Relaxed structures: Si2CN4

The amount of Rh in Si2CN4 was varied, by putting it in place of one Si atom in cells of 56, 28 and 14 atoms. In each cell the atoms and the lattice relaxed.

Rh substituting for Si in Si2CN4 (Aea2), 6.25% Rh, spin-polarized, relaxed in HSE06 (doubtful: the cells may differ in a second way, such as a distortion that only some of them made, so their differences needn't come from the stated change):
56
Lattice="-5.8515 -7.0848 -2.2927 5.133 -6.622 2.5942 0.0158 -0.2094 9.7287" pbc="T T T"
Si -3.377 -4.2 0.022
Si -0.809 -2.546 0.033
Si -2.739 -9.754 0.212
N -2.822 -5.789 0.223
C -3.029 -6.971 0.314
C -0.82 -13.549 0.441
N -3.22 -8.147 0.448
N -2.225 -3.18 0.803
N 0.572 -3.21 0.759
N -1.207 -10.018 0.973
Rh 0.463 -4.419 2.28
Si -2.369 -3.014 2.519
Si -1.1 -9.77 2.677
C -5.792 -7.252 2.724
N 4.371 -7.472 2.786
N -0.99 -8.129 3.05
C -0.355 -7.101 3.129
N 0.244 -6.072 3.255
N 1.985 -3.71 3.268
N -0.856 -3.337 3.258
N 0.213 -10.653 3.379
N -2.575 -10.26 3.405
Si -3.375 -4.366 4.898
Si 2.065 -4.129 4.928
Si -0.679 -2.935 4.903
Si 0.078 -11.105 5.045
Si -2.736 -9.938 5.077
N -0.199 -12.766 5.232
N -2.943 -5.975 5.216
N 2.558 -5.72 5.214
N -0.401 -1.269 5.15
C -3.089 -7.163 5.281
C 2.396 -6.898 5.333
N -3.242 -8.351 5.412
N 2.239 -8.077 5.517
N 0.556 -3.83 5.71
N -2.202 -3.337 5.651
N 1.577 -10.699 5.803
N -1.195 -10.215 5.817
Si 0.387 -4.216 7.376
Si -1.039 -9.79 7.48
C -0.391 -6.989 7.64
N 0.016 -5.857 7.636
N -0.806 -8.117 7.693
N 1.941 -3.901 8.106
N -0.86 -3.221 8.09
N 0.235 -10.663 8.253
N -2.506 -10.29 8.251
Si 2.023 -4.012 9.809
Si 0.089 -11.077 9.92
Si 2.75 -9.614 9.909
N -0.154 -12.747 10.14
N 2.253 -7.967 10.13
C 2.102 -6.806 10.308
N 1.896 -5.61 10.522
N 1.574 -10.613 10.681

Rh substituting for Si in Si2CN4 (Aea2), 6.25% Rh, spin-polarized, relaxed in PBEsol (doubtful: the cells may differ in a second way, such as a distortion that only some of them made, so their differences needn't come from the stated change):
56
Lattice="-5.8648 -7.0983 -2.2543 5.1494 -6.6673 2.6406 0.0208 -0.2704 9.7419" pbc="T T T"
Si -3.381 -4.218 0.035
Si -0.815 -2.54 0.057
N -2.82 -5.811 0.227
Si -2.74 -9.788 0.278
C -3.031 -6.998 0.354
C -0.833 -13.595 0.529
N -3.224 -8.18 0.528
N -2.233 -3.19 0.821
N 0.576 -3.193 0.782
N -1.199 -10.046 1.039
Rh 0.48 -4.452 2.282
Si -2.365 -3.049 2.545
Si -1.096 -9.824 2.754
C -5.795 -7.307 2.768
N 4.359 -7.506 2.863
N -0.991 -8.19 3.181
C -0.348 -7.149 3.186
N 0.249 -6.103 3.244
N 2 -3.746 3.288
N -0.845 -3.383 3.277
N 0.219 -10.732 3.438
N -2.577 -10.335 3.469
Si -3.376 -4.421 4.92
Si 2.071 -4.188 4.947
Si -0.672 -2.984 4.929
Si 0.088 -11.193 5.107
Si -2.736 -10.014 5.148
N -2.948 -6.033 5.245
N 2.555 -5.788 5.213
N -0.387 -1.317 5.189
N -0.186 -12.858 5.29
C -3.09 -7.231 5.337
C 2.406 -6.972 5.383
N -3.242 -8.425 5.501
N 2.265 -8.154 5.618
N 0.559 -3.896 5.736
N -2.202 -3.383 5.673
N 1.595 -10.792 5.866
N -1.187 -10.297 5.883
Si 0.39 -4.281 7.409
Si -1.032 -9.878 7.552
C -0.392 -7.064 7.702
N 0.013 -5.922 7.678
N -0.808 -8.202 7.78
N 1.955 -3.978 8.134
N -0.853 -3.27 8.118
N 0.245 -10.761 8.321
N -2.5 -10.386 8.326
Si 2.026 -4.08 9.844
Si 0.099 -11.18 9.992
Si 2.766 -9.71 9.984
N -0.149 -12.851 10.218
N 2.264 -8.064 10.213
C 2.1 -6.89 10.369
N 1.874 -5.686 10.56
N 1.592 -10.723 10.752

Rh substituting for Si in Si2CN4 (Aea2), 6.25% Rh, spin-polarized, relaxed in r2SCAN (doubtful: the cells may differ in a second way, such as a distortion that only some of them made, so their differences needn't come from the stated change):
56
Lattice="-5.8884 -7.1297 -2.3215 5.0584 -6.5536 2.5591 0.0099 -0.1634 9.7203" pbc="T T T"
Si -3.381 -4.232 0.009
Si -0.839 -2.53 0.005
Si -2.819 -9.753 0.156
C -3.071 -6.984 0.298
N -2.796 -5.808 0.252
C -0.953 -13.523 0.371
N -3.333 -8.154 0.397
N 0.548 -3.168 0.732
N -2.251 -3.176 0.777
N -1.281 -9.989 0.917
Rh 0.418 -4.395 2.266
Si -2.407 -3.004 2.491
Si -1.18 -9.733 2.62
N 4.239 -7.383 2.717
C -5.835 -7.268 2.703
N -1.071 -8.087 2.989
C -0.407 -7.075 3.099
N 1.971 -3.689 3.244
N -0.887 -3.281 3.236
N 0.13 -10.624 3.323
N -2.654 -10.226 3.347
N 0.222 -6.061 3.261
Si -3.381 -4.371 4.877
Si 2.042 -4.082 4.908
Si -0.711 -2.894 4.886
Si -0.002 -11.066 4.991
Si -2.819 -9.914 5.02
N -0.452 -1.226 5.143
N -0.27 -12.727 5.199
N -2.918 -5.969 5.219
N 2.558 -5.663 5.235
C -3.134 -7.153 5.254
C 2.316 -6.836 5.308
N -3.356 -8.336 5.365
N 2.08 -8.011 5.455
N -2.229 -3.317 5.624
N 1.497 -10.652 5.744
N 0.527 -3.794 5.682
N -1.272 -10.165 5.757
Si -1.122 -9.739 7.42
Si 0.358 -4.177 7.351
N -0.9 -8.064 7.639
C -0.45 -6.943 7.601
N -0.01 -5.819 7.619
N 1.912 -3.852 8.076
N -0.888 -3.177 8.058
N 0.15 -10.617 8.192
N -2.585 -10.246 8.189
Si 2.64 -9.535 9.847
Si 1.987 -3.938 9.781
Si 0.002 -11.025 9.861
N -0.257 -12.693 10.095
N 2.094 -7.912 10.071
C 2.017 -6.738 10.256
N 1.873 -5.538 10.488
N 1.491 -10.567 10.617

Rh substituting for Si in Si2CN4 (Aea2), 12.5% Rh, spin-polarized, relaxed in HSE06 (doubtful: the cells may differ in a second way, such as a distortion that only some of them made, so their differences needn't come from the stated change):
28
Lattice="-5.5242 -0.1923 -4.8975 5.4973 0.4777 -4.8626 -0.4308 -6.757 -2.2343" pbc="T T T"
Si -0.851 -2.28 -9.722
N -2.888 -5.58 -9.39
C 1.997 -6.325 -9.186
N 1.822 -5.121 -8.985
N -2.246 -2.959 -8.951
N 0.547 -2.926 -9
Rh 0.468 -4.146 -7.479
Si 3.09 -2.37 -7.276
Si -2.379 -2.761 -7.239
N 2.542 -0.734 -7.116
N -5.5 -5.776 -6.99
C -2.678 0 -7.046
C 4.895 -6.131 -6.936
N -2.883 -1.174 -6.874
N 0.224 -5.814 -6.523
N -3.579 -3.825 -6.537
N 1.981 -3.397 -6.472
N -0.874 -3.087 -6.488
Si -3.521 -4.003 -4.834
Si 2.102 -3.802 -4.807
Si -0.717 -2.761 -4.829
N 4.682 -0.392 -4.646
N -0.616 -1.096 -4.494
C 0.039 -0.081 -4.416
N -2.196 -3.247 -4.067
N 0.574 -3.578 -4.035
Si 0.398 -3.945 -2.366
N -0.869 -2.987 -1.643

Rh substituting for Si in Si2CN4 (Aea2), 12.5% Rh, spin-polarized, relaxed in PBEsol (doubtful: the cells may differ in a second way, such as a distortion that only some of them made, so their differences needn't come from the stated change):
28
Lattice="-5.5362 -0.1666 -4.9055 5.5051 0.499 -4.8694 -0.4279 -6.7761 -2.2059" pbc="T T T"
Si -0.856 -2.234 -9.717
C 1.987 -6.307 -9.166
N 1.79 -5.095 -8.98
N -2.246 -2.942 -8.951
N 0.555 -2.862 -8.996
Rh 0.478 -4.124 -7.491
Si 3.099 -2.343 -7.273
Si -2.376 -2.747 -7.233
N 2.543 -0.708 -7.113
C -2.686 0.023 -7.064
N -5.521 -5.759 -6.965
C 4.882 -6.122 -6.899
N -2.888 -1.158 -6.86
N 0.215 -5.784 -6.542
N -3.575 -3.824 -6.536
N 1.994 -3.383 -6.471
N -0.861 -3.065 -6.486
Si -3.53 -3.992 -4.825
Si 2.111 -3.81 -4.806
Si -0.705 -2.753 -4.817
N 4.654 -0.368 -4.623
N 2.639 -5.403 -4.503
N -0.604 -1.093 -4.454
C 0.047 -0.057 -4.423
N -2.19 -3.25 -4.06
N 0.58 -3.595 -4.027
Si 0.403 -3.957 -2.352
N -0.86 -2.978 -1.633

Rh substituting for Si in Si2CN4 (Aea2), 12.5% Rh, spin-polarized, relaxed in r2SCAN (doubtful: the cells may differ in a second way, such as a distortion that only some of them made, so their differences needn't come from the stated change):
28
Lattice="-5.5077 -0.2348 -4.8975 5.4852 0.4906 -4.8638 -0.4632 -6.7588 -2.2548" pbc="T T T"
Si -0.861 -2.296 -9.74
N -2.862 -5.623 -9.366
C 1.95 -6.346 -9.226
N 1.815 -5.14 -9.013
N -2.249 -2.989 -8.964
N 0.542 -2.924 -9.021
Rh 0.444 -4.165 -7.489
Si -2.394 -2.786 -7.254
Si 3.065 -2.378 -7.293
N 2.475 -0.763 -7.14
C 4.835 -6.112 -6.961
N -5.506 -5.823 -6.992
C -2.671 -0.037 -7.03
N -2.929 -1.209 -6.879
N -3.574 -3.871 -6.553
N 0.227 -5.844 -6.51
N 1.987 -3.43 -6.484
N -0.884 -3.078 -6.498
Si -3.52 -4.031 -4.847
Si 2.097 -3.811 -4.815
Si -0.725 -2.765 -4.836
N 4.629 -0.362 -4.667
N -0.636 -1.098 -4.499
C 0.046 -0.095 -4.405
N -2.198 -3.272 -4.081
N 0.565 -3.589 -4.049
Si 0.386 -3.953 -2.378
N -0.877 -2.981 -1.661

Rh substituting for Si in Si2CN4 (Aea2), 25% Rh, spin-polarized, relaxed in HSE06:
14
Lattice="0.0094 0.0062 4.879 5.5984 0.476 0.0044 0.6212 7.0322 2.4534" pbc="T T T"
Si 2.719 3.141 2.518
Si 5.395 4.632 2.545
C 5.925 7.4 2.495
C 2.859 0.298 2.698
N 3.056 1.483 2.755
N 5.511 6.306 2.81
N 1.167 3.375 3.219
N 3.925 4.104 3.287
N 5.676 1.469 4.578
Si 3.72 4.521 4.939
Rh 0.972 2.625 5.017
N 3.265 6.147 5.137
N 2.567 3.534 5.732
N 5.247 4.281 5.74

Rh substituting for Si in Si2CN4 (Aea2), 25% Rh, spin-polarized, relaxed in PBEsol:
14
Lattice="-0.0097 0.0573 4.8739 5.6101 0.5221 -0.0119 0.6671 7.0946 2.5212" pbc="T T T"
Si 2.751 3.188 2.524
Si 5.422 4.712 2.55
C 5.965 7.506 2.612
C 2.87 0.353 2.66
N 3.131 1.533 2.766
N 5.539 6.383 2.841
N 1.187 3.388 3.224
N 3.942 4.184 3.286
N 5.667 1.594 4.734
Si 3.73 4.64 4.931
Rh 0.983 2.7 5.065
N 3.257 6.269 5.114
N 2.58 3.643 5.728
N 5.26 4.434 5.734

Rh substituting for Si in Si2CN4 (Aea2), 25% Rh, spin-polarized, relaxed in r2SCAN:
14
Lattice="0.0065 0.025 4.8744 5.5941 0.5552 0.0029 0.7208 7.0175 2.4777" pbc="T T T"
Si 2.785 3.165 2.523
Si 5.434 4.709 2.544
C 6 7.464 2.539
C 2.848 0.343 2.703
N 3.136 1.512 2.803
N 5.522 6.383 2.831
N 1.222 3.379 3.202
N 3.974 4.153 3.285
N 0.115 0.998 4.609
Si 3.767 4.579 4.934
Rh 1.041 2.632 5.026
N 3.26 6.195 5.13
N 2.648 3.56 5.73
N 5.299 4.4 5.732
